Computed properties of Li4AuI2Cl (P2/m)

Li4AuI2Cl was derived from Cs4AuBr2Cl (P2/m) by replacing Br by I, then replacing Cs by Li.

The geometry is from r2SCAN (our DFT code, 500 eV cutoff) under symmetry constraints. Single-point runs followed with the hybrid HSE06 (Quantum ESPRESSO). Values from PBEsol (our DFT code) follow a separate relaxation.

Computing times, on virtual CPUs of a shared AMD EPYC server
Method | k-points | One run
r2SCAN (our DFT code) | 4×7×4 | 37 s on 1 CPU
PBEsol (our DFT code) | 4×7×4 | 30 s on 1 CPU
r2SCAN+D3(BJ)-ATM+SOC (our DFT code) | 4×7×4 | 49 s on 2 CPUs
mTASK (VASP) | 4×7×4 | not given
HSE06 (Quantum ESPRESSO) | 2×4×2 | not given
HISS (our DFT code) | 2×4×2 | 48 s on 1 CPU
One run is the wall time to compute the 8-atom cell from scratch, at fixed geometry with those k-points, plus any analysis of its bands, orbitals and charges, which differs between methods.

Spin-orbit coupling is left out of the properties listed below, though the crystal holds I. The formation energy's elemental references include the I2 molecule.

Band gap (eV): r2SCAN gives 2.05, HSE06 gives 2.24, PBEsol gives 1.53
Formation energy (eV/atom): r2SCAN gives −1.254, PBEsol gives −1.134
Volume per atom (Å³): r2SCAN gives 22.63, PBEsol gives 21.48
Bulk modulus (GPa): PBEsol gives 27
Harmonic-mean electron mass (m_e): r2SCAN gives 0.286, PBEsol gives 0.252
Harmonic-mean hole mass (m_e): r2SCAN gives 0.43

In r2SCAN the gap is indirect; the valence edge is mainly Au s and I p; the conduction edge is mainly Li s. mTASK in the program VASP disagrees on the band gap, giving 3.37 eV.

At 0 K, r2SCAN finds a vibration that is very soft or unstable.

The crystal is monoclinic (P2/m). Its primitive cell in extended XYZ format, in Å:
8
Lattice="6.8094 0 -0.0906 0 4.0189 0 -2.3465 0 6.6479" pbc="T T T"
Cl -1.173 2.009 3.324
I 3.405 2.009 -0.045
I 2.231 0 3.279
Li -0.193 0 4.848
Li 4.656 0 1.71
Li 0.94 2.009 1.663
Li 3.523 2.009 4.894
Au 0 0 0